Relaxed structures: BaPt2GeBi

Films of BaPt2GeBi were cut with (010) or (100) faces. Each has the bulk's composition, and bare surfaces. Indices refer to the conventional cell of the ordered crystal (P21/m). The in-plane lattice was held at the bulk's, and all atoms relaxed.

BaPt2GeBi (P21/m), relaxed in PBEsol:
{"group": "P2_1/m", "cell": {"a": 4.77, "b": 4.661, "c": 10.294, "beta": 90.88}, "sites": [["Ba", "2e", 0.2408, 0.75, 0.2672], ["Bi", "2e", 0.2527, 0.25, 0.0009], ["Ge", "2e", 0.2138, 0.75, 0.5996], ["Pt", "2e", 0.2451, 0.75, 0.8393], ["Pt", "2e", 0.3029, 0.25, 0.5056]]}

The (010) surface of BaPt2GeBi (P21/m), 9.3 Å film, relaxed in r2SCAN:
20
Lattice="10.402 0.0114 0 -0.0683 4.8123 0 0 0 19.9909" pbc="T T F"
Bi 10.134 3.717 6.203
Ba 2.877 1.304 6.358
Ge 6.301 1.335 6.534
Pt 8.741 1.304 6.714
Pt 5.349 3.76 6.848
Pt 1.581 3.681 8.409
Bi 0.107 1.253 8.749
Pt 5.199 1.442 8.845
Ba 7.658 3.677 8.919
Ge 4.024 3.764 8.865
Ba 2.676 1.146 11.072
Ge 6.31 1.059 11.126
Pt 5.135 3.382 11.146
Bi 10.227 3.571 11.242
Pt 8.753 1.142 11.582
Pt 4.985 1.064 13.143
Pt 1.592 3.52 13.277
Ge 4.033 3.489 13.457
Ba 7.457 3.52 13.633
Bi 0.2 1.107 13.788

The (010) surface of BaPt2GeBi (P21/m), 9.3 Å film, relaxed in PBEsol:
20
Lattice="10.2939 -0.0003 0 -0.0729 4.769 0 0 0 19.9909" pbc="T T F"
Bi 10.042 3.68 6.243
Ba 2.803 1.311 6.466
Ge 6.222 1.414 6.526
Pt 8.655 1.287 6.7
Pt 5.279 3.812 6.894
Pt 1.504 3.638 8.532
Bi 0.04 1.228 8.811
Pt 5.11 1.434 8.838
Ba 7.564 3.631 8.899
Ge 3.946 3.743 8.91
Ge 6.275 1.026 11.081
Ba 2.657 1.138 11.092
Pt 5.111 3.334 11.153
Bi 10.181 3.54 11.18
Pt 8.717 1.13 11.459
Pt 4.942 0.957 13.097
Pt 1.566 3.482 13.291
Ge 3.999 3.355 13.465
Ba 7.417 3.458 13.525
Bi 0.179 1.089 13.748

The (100) surface of BaPt2GeBi (P21/m), 9.5 Å film, relaxed in r2SCAN:
20
Lattice="4.6953 0 0 0 10.402 0 0 0 20.4997" pbc="T T F"
Bi 1.174 10.154 6.349
Ba 3.521 2.835 6.513
Ge 3.521 6.27 6.76
Pt 3.521 8.705 6.91
Pt 1.174 5.336 7.1
Pt 1.174 1.576 8.583
Bi 3.521 0.064 8.96
Ge 1.174 3.979 9.102
Pt 3.521 5.132 9.105
Ba 1.174 7.671 9.16
Ba 3.521 2.584 11.34
Pt 1.174 5.123 11.395
Ge 3.521 6.276 11.398
Bi 1.174 10.191 11.54
Pt 3.521 8.679 11.917
Pt 3.521 4.919 13.4
Pt 1.174 1.55 13.59
Ge 1.174 3.985 13.74
Ba 1.174 7.42 13.986
Bi 3.521 0.101 14.151

The (100) surface of BaPt2GeBi (P21/m), 9.5 Å film, relaxed in PBEsol:
20
Lattice="4.6607 0 0 0 10.2939 0 0 0 20.4997" pbc="T T F"
Bi 1.165 10.066 6.4
Ba 3.495 2.744 6.641
Ge 3.495 6.185 6.772
Pt 3.495 8.62 6.892
Pt 1.165 5.244 7.151
Pt 1.165 1.474 8.737
Bi 3.495 10.269 9.042
Pt 3.495 5.046 9.098
Ba 1.165 7.568 9.125
Ge 1.165 3.883 9.157
Ge 3.495 6.265 11.343
Ba 3.495 2.58 11.375
Pt 1.165 5.103 11.402
Bi 1.165 10.174 11.458
Pt 3.495 8.674 11.763
Pt 3.495 4.905 13.349
Pt 1.165 1.529 13.608
Ge 1.165 3.963 13.728
Ba 1.165 7.405 13.859
Bi 3.495 0.082 14.1
